Magnetic moments of BaMn8P4 (C2/m)

The starting structure is that of BaCu8P4 (I4/m), with Cu replaced by Mn.

VASP relaxed the atoms and the lattice in PBE, with PBE PAW potentials (P, Mn_pv, Ba_sv_GW), a 520 eV cutoff, Gaussian smearing of 0.1 eV and 7×7×7 k-points along the computed cell's own vectors. The spins are collinear and spin–orbit coupling is left out, so no moment has an orbital part. An atom's moment is the part within a sphere round it, so the atoms' moments needn't add up to the cell's. In a test, such moments on V to Ni lay typically 0.2 to 0.4 μB from measured ordered moments. In a test, a search of spin orders like the one below ended with antiparallel spins for three in four known antiferromagnets, and with parallel ones for seven in eight ferromagnets.

Computing times, on virtual CPUs of a shared server
Method | k-points | Work | Runs | Total CPU time
PBE (VASP) | 7×7×7 | 1 cell of 13 atoms, relaxed | 12 | 34 h
A total includes any relaxation, mostly from another method's geometry, and further runs for band edges, spin states, other properties or references, whose cells and meshes can differ.

The relaxed crystal lies within 0.1 Å of the higher symmetry I4/m. In a test of crystals so near a higher symmetry, about one in twenty had stopped over 1 meV per atom short of its minimum. The PBE formation energy is against the pure elements, each relaxed by the same method, and has no fitted corrections. In a test on known compounds, such values lay typically 0.05 eV per atom from measured enthalpies, and over 0.18 in one case of ten. It doesn't show whether the crystal is stable against other compounds.

Property | Method and value
Net spin moment of the 13-atom cell | PBE gives 0.00 μB
Formation energy | PBE gives −0.513 eV/atom
Volume | PBE gives 14.61 Å³ per atom

In PBE the state given has antiparallel spins that cancel, and no gap or one of under 0.1 eV. Its spins started with sizes of 4 μB on Mn. The crystal was first relaxed from a start with parallel spins, and two other patterns of signs were then tried at that geometry. The lower lay 21 meV per atom of Mn below the first state, so it was relaxed in its turn and is the one given. The first had parallel spins, with a net moment of 11.15 μB for this cell. An order that wasn't tried may lie lower. The relaxation kept the symmetry of the atoms and their starting spins. Any distortions of under 0.02 Å were then averaged out. The crystal started in the space group I4/m and ended in C2/m. That change may belong to this one state at 0 K, and need not be seen in a sample.

The crystal is monoclinic (C2/m). Its 13-atom cell in fractional coordinates:
a, b, c = 3.737, 7.363, 7.375 Å; α, β, γ = 93.93°, 104.68°, 75.3°
P 0.2314 0.3353 0.7982
P 0.7686 0.6647 0.2018
P 0.566 0.1983 0.3304
P 0.434 0.8017 0.6696
Mn 0.3295 0.4483 0.1073
Mn 0.223 0.106 0.552
Mn 0.3827 0.6319 0.3972
Mn 0.6173 0.3681 0.6028
Mn 0.0124 0.6069 0.6316
Mn 0.777 0.894 0.448
Mn 0.9876 0.3931 0.3684
Mn 0.6705 0.5517 0.8927
Ba 0 0 0

Spin moments in μB, in the same order of atoms:
PBE: −0.02 0.02 −0.04 0.04 2.57 2.47 −1.26 1.26 −1.00 −2.47 1.00 −2.57 0.00